Relaxed structures: Fe2CoPt

Biaxial strain was applied to Fe2CoPt in the (001) plane. Positive strain is tensile. Indices refer to the conventional cell of the ordered crystal (Pmm2). The atoms and the rest of the lattice relaxed, so that the only stress is the imposed one.

Fe2CoPt (Pmm2), -0.8% biaxial strain in the (001) plane, spin-polarized, relaxed in PBE (Quantum ESPRESSO):
{"group": "Pmm2", "cell": {"a": 2.777, "b": 5.657, "c": 9.692}, "sites": [["Co", "1c", 0.5, 0, 0.1885], ["Co", "1d", 0.5, 0.5, 0.1643], ["Co", "1d", 0.5, 0.5, 0.4767], ["Fe", "2g", 0, 0.2172, 0.0224], ["Fe", "2g", 0, 0.2633, 0.3212], ["Fe", "2g", 0, 0.2902, 0.6554], ["Pt", "1c", 0.5, 0, 0.4935], ["Pt", "1c", 0.5, 0, 0.8185], ["Pt", "1d", 0.5, 0.5, 0.8605]]}

Fe2CoPt (Pmm2), +0.8% biaxial strain in the (001) plane, spin-polarized, relaxed in PBE (Quantum ESPRESSO):
{"group": "Pmm2", "cell": {"a": 2.822, "b": 5.748, "c": 9.478}, "sites": [["Co", "1c", 0.5, 0, 0.1908], ["Co", "1d", 0.5, 0.5, 0.1649], ["Co", "1d", 0.5, 0.5, 0.4761], ["Fe", "2g", 0, 0.2136, 0.0214], ["Fe", "2g", 0, 0.2643, 0.3216], ["Fe", "2g", 0, 0.2935, 0.6552], ["Pt", "1c", 0.5, 0, 0.4945], ["Pt", "1c", 0.5, 0, 0.8139], ["Pt", "1d", 0.5, 0.5, 0.8632]]}

Fe2CoPt (Pmm2), +1.6% biaxial strain in the (001) plane, spin-polarized, relaxed in PBE (Quantum ESPRESSO):
{"group": "Pmm2", "cell": {"a": 2.844, "b": 5.794, "c": 9.382}, "sites": [["Co", "1c", 0.5, 0, 0.1912], ["Co", "1d", 0.5, 0.5, 0.1653], ["Co", "1d", 0.5, 0.5, 0.4761], ["Fe", "2g", 0, 0.2125, 0.0208], ["Fe", "2g", 0, 0.2645, 0.3219], ["Fe", "2g", 0, 0.2948, 0.6553], ["Pt", "1c", 0.5, 0, 0.4949], ["Pt", "1c", 0.5, 0, 0.8122], ["Pt", "1d", 0.5, 0.5, 0.8643]]}

Fe2CoPt (Pmm2), +1.6% biaxial strain in the (001) plane, other dimensions held, spin-polarized, relaxed in PBE (Quantum ESPRESSO):
{"group": "Pmm2", "cell": {"a": 2.844, "b": 5.794, "c": 9.581}, "sites": [["Co", "1c", 0.5, 0, 0.1904], ["Co", "1d", 0.5, 0.5, 0.1658], ["Co", "1d", 0.5, 0.5, 0.476], ["Fe", "2g", 0, 0.2136, 0.0212], ["Fe", "2g", 0, 0.2639, 0.3217], ["Fe", "2g", 0, 0.2935, 0.6553], ["Pt", "1c", 0.5, 0, 0.4939], ["Pt", "1c", 0.5, 0, 0.8139], ["Pt", "1d", 0.5, 0.5, 0.8634]]}
